Sc5Pd4Al (P4/mmm)

The starting structure is a calculated one from the Alexandria database (agm003647319).

Our DFT code relaxed the cell in r2SCAN, with our DFT code's soft PAW datasets, plane waves to 500 eV, Gaussian smearing of 0.1 eV. That geometry also served for the hybrid HSE06 (our DFT code). A copy was also relaxed with PBEsol (our DFT code) and the machine-learned potential MACE-MPA-0.

Computing times, on virtual CPUs of a shared AMD EPYC server
Method | k-points | One run
r2SCAN (our DFT code) | 10×10×2 | 56 s on 1 CPU
r2SCAN (VASP) | 10×10×2 | not given
PBEsol (our DFT code) | 10×10×2 | 35 s on 1 CPU
r2SCAN (our DFT code, second run) | 10×10×2 | 48 s on 1 CPU
HSE06 (our DFT code) | 10×10×2 | 73 s on 6 CPUs
MACE-MPA-0 | n/a | under 1 s on 1 CPU
One run is the wall time to compute the 10-atom cell from scratch, at fixed geometry with those k-points, plus any analysis of its bands, orbitals and charges, which differs between methods.

HSE06 tends to make a metal's bands too wide and its moments too large, so a GGA is often nearer to measurement. The density of states is a broadened average over interpolated bands, and can be 20% or more from the value at the Fermi level itself.

Formation energy (eV/atom): r2SCAN gives −0.843, PBEsol gives −0.807, MACE-MPA-0 gives −0.813
Volume per atom (Å³): r2SCAN gives 18.22, PBEsol gives 17.76, MACE-MPA-0 gives 18.42
Bulk modulus (GPa): PBEsol gives 111, MACE-MPA-0 gives 90
Density of states at E_F (states/eV per atom): r2SCAN gives 0.58, HSE06 gives 0.46, PBEsol gives 0.66
Highest phonon at Γ (cm⁻¹): PBEsol gives 295, MACE-MPA-0 gives 248

It has no band gap in r2SCAN. It has none in HSE06 either.

At 0 K, PBEsol finds no imaginary vibration at the zone centre.

The crystal is tetragonal (P4/mmm). Its primitive cell in extended XYZ format, in Å:
10
Lattice="3.3154 0 0 0 3.3154 0 0 0 16.5721" pbc="T T T"
Al 1.658 1.658 8.286
Sc 0 0 0
Sc 0 0 3.268
Sc 0 0 13.304
Sc 0 0 6.507
Sc 0 0 10.065
Pd 1.658 1.658 1.643
Pd 1.658 1.658 14.929
Pd 1.658 1.658 4.957
Pd 1.658 1.658 11.615